Relaxed structures: In2AlSb2As

One point defect at a time was put into In2AlSb2As: In-on-Sb antisite (next to 3 Al and 1 In); O interstitial. The perfect cell has 24 atoms. Its lattice was held, and the atoms relaxed.

A neutral In-on-Sb antisite (next to 3 Al and 1 In) in In2AlSb2As (P3m1), 24-atom cell, relaxed in PBEsol (VASP):
{"group": "P3m1", "cell": {"a": 8.861, "c": 10.807}, "sites": [["Al", "1b", "1/3", "2/3", 0.9883], ["Al", "3d", 0.3373, 0.1687, 0.985], ["As", "1b", "1/3", "2/3", 0.7624], ["As", "3d", 0.3366, 0.1683, 0.7588], ["In", "1a", 0, 0, 0.0641], ["In", "1a", 0, 0, 0.3175], ["In", "1c", "2/3", "1/3", 0.6772], ["In", "3d", 0.0047, 0.5024, 0.3292], ["In", "3d", 0.1671, 0.3342, 0.6876], ["Sb", "1c", "2/3", "1/3", 0.4185], ["Sb", "3d", 0.0016, 0.5008, 0.069], ["Sb", "3d", 0.1643, 0.3287, 0.4277]]}

A neutral O interstitial in In2AlSb2As (P3m1), 24-atom cell, relaxed in PBEsol (VASP):
25
Lattice="4.4303 7.6735 0 4.4303 -7.6735 0 0 0 -10.8073" pbc="T T T"
Al 2.231 -3.702 -10.618
Al 4.625 -0.261 -10.603
Al 8.794 -0.096 -10.645
Al 2.085 3.552 -10.567
As 4.398 -0.112 -8.162
As 8.805 -0.047 -8.202
As 6.599 3.75 -8.174
As 2.165 3.719 -8.13
In 4.391 5.07 -7.454
In 4.378 -2.653 -7.338
In 2.175 1.159 -7.346
In 6.587 1.183 -7.332
Sb 4.378 5.286 -4.662
Sb 4.4 -2.639 -4.53
Sb 2.204 1.223 -4.537
Sb 6.54 1.27 -4.509
In 4.349 2.742 -3.663
In 4.393 -5.199 -3.505
In 2.221 -1.325 -3.451
In 6.561 -1.29 -3.444
Sb 4.431 2.943 -0.868
Sb 4.27 -5.23 -0.701
Sb 6.751 -1.627 -0.666
Sb 2.262 -1.181 -0.647
O 5.195 1.138 -0.606
